Relaxed structures: Pd5Cu5B2

In Pd5Cu5B2, one B atom in 4 was replaced by C, O or Ga. All runs used one cell of 24 atoms, in which the atoms and the lattice relaxed.

Pd5Cu5B2 (F-43m), relaxed in r2SCAN:
{"group": "F-43m", "cell": {"a": 10.516}, "sites": [["B", "16e", 0.1382, 0.3618, 0.1382], ["Cu", "16e", 0.0833, 0.0833, 0.9167], ["Cu", "24g", 0.0767, 0.25, 0.75], ["Pd", "16e", 0.1549, 0.1549, 0.1549], ["Pd", "24f", 0, 0, 0.3059]]}

Pd5Cu5B2 (F-43m), relaxed in PBEsol:
{"group": "F-43m", "cell": {"a": 10.454}, "sites": [["B", "16e", 0.1385, 0.1385, 0.3615], ["Cu", "16e", 0.0834, 0.0834, 0.9166], ["Cu", "24g", 0.0754, 0.25, 0.75], ["Pd", "16e", 0.1547, 0.1547, 0.1547], ["Pd", "24f", 0, 0, 0.3064]]}

C substituting for B in Pd5Cu5B2 (F-43m), 1 in 4, relaxed in r2SCAN:
{"group": "R3m", "cell": {"a": 7.435, "c": 18.19}, "sites": [["B", "9b", 0.1841, 0.3683, 0.4558], ["C", "3a", 0, 0, 0.6367], ["Cu", "3a", 0, 0, 0.0828], ["Cu", "9b", 0.1079, 0.554, 0.9736], ["Cu", "9b", 0.1107, 0.5554, 0.6389], ["Cu", "9b", 0.2167, 0.4335, 0.8576], ["Pd", "3a", 0, 0, 0.8456], ["Pd", "9b", 0.0762, 0.5381, 0.2327], ["Pd", "9b", 0.0827, 0.5413, 0.3847], ["Pd", "9b", 0.204, 0.4081, 0.1016]]}

C substituting for B in Pd5Cu5B2 (F-43m), 1 in 4, relaxed in PBEsol:
{"group": "R3m", "cell": {"a": 7.39, "c": 18.08}, "sites": [["B", "9b", 0.1845, 0.3691, 0.4557], ["C", "3a", 0, 0, 0.637], ["Cu", "3a", 0, 0, 0.0829], ["Cu", "9b", 0.1065, 0.5532, 0.9741], ["Cu", "9b", 0.1105, 0.5552, 0.639], ["Cu", "9b", 0.2159, 0.4318, 0.8572], ["Pd", "3a", 0, 0, 0.8459], ["Pd", "9b", 0.0775, 0.5387, 0.2327], ["Pd", "9b", 0.0828, 0.5414, 0.3843], ["Pd", "9b", 0.2044, 0.4087, 0.1018]]}

O substituting for B in Pd5Cu5B2 (F-43m), 1 in 4, relaxed in r2SCAN:
{"group": "R3m", "cell": {"a": 7.52, "c": 17.997}, "sites": [["B", "9b", 0.0378, 0.5189, 0.8804], ["Cu", "3a", 0, 0, 0.9163], ["Cu", "9b", 0.1039, 0.5519, 0.4737], ["Cu", "9b", 0.221, 0.442, 0.3567], ["Cu", "9b", 0.2222, 0.4444, 0.6939], ["O", "3a", 0, 0, 0.3713], ["Pd", "3a", 0, 0, 0.1565], ["Pd", "9b", 0.0763, 0.5381, 0.2309], ["Pd", "9b", 0.1978, 0.3955, 0.1051], ["Pd", "9b", 0.2011, 0.4022, 0.9445]]}

O substituting for B in Pd5Cu5B2 (F-43m), 1 in 4, relaxed in PBEsol:
{"group": "R3m", "cell": {"a": 7.474, "c": 17.885}, "sites": [["B", "9b", 0.1857, 0.3713, 0.4522], ["Cu", "3a", 0, 0, 0.084], ["Cu", "9b", 0.1071, 0.5535, 0.9774], ["Cu", "9b", 0.1108, 0.5554, 0.6395], ["Cu", "9b", 0.2179, 0.4358, 0.8595], ["O", "3a", 0, 0, 0.6278], ["Pd", "3a", 0, 0, 0.8433], ["Pd", "9b", 0.0623, 0.5311, 0.2284], ["Pd", "9b", 0.0692, 0.5346, 0.3882], ["Pd", "9b", 0.2047, 0.4094, 0.1031]]}

Ga substituting for B in Pd5Cu5B2 (F-43m), 1 in 4, relaxed in r2SCAN:
{"group": "R3m", "cell": {"a": 7.622, "c": 18.124}, "sites": [["B", "9b", 0.0315, 0.5157, 0.8905], ["Cu", "3a", 0, 0, 0.9131], ["Cu", "9b", 0.1109, 0.2218, 0.8017], ["Cu", "9b", 0.2162, 0.4323, 0.3516], ["Cu", "9b", 0.22, 0.11, 0.0271], ["Ga", "3a", 0, 0, 0.3668], ["Pd", "3a", 0, 0, 0.1662], ["Pd", "9b", 0.0722, 0.5361, 0.2268], ["Pd", "9b", 0.1863, 0.3725, 0.1095], ["Pd", "9b", 0.1932, 0.3864, 0.9441]]}

Ga substituting for B in Pd5Cu5B2 (F-43m), 1 in 4, relaxed in PBEsol:
{"group": "R3m", "cell": {"a": 7.581, "c": 17.989}, "sites": [["B", "9b", 0.1827, 0.3653, 0.4424], ["Cu", "3a", 0, 0, 0.087], ["Cu", "9b", 0.097, 0.5485, 0.982], ["Cu", "9b", 0.1101, 0.2202, 0.9726], ["Cu", "9b", 0.2216, 0.4431, 0.8644], ["Ga", "3a", 0, 0, 0.6344], ["Pd", "3a", 0, 0, 0.8339], ["Pd", "9b", 0.0404, 0.5202, 0.2238], ["Pd", "9b", 0.0508, 0.5254, 0.3895], ["Pd", "9b", 0.2034, 0.4068, 0.1069]]}
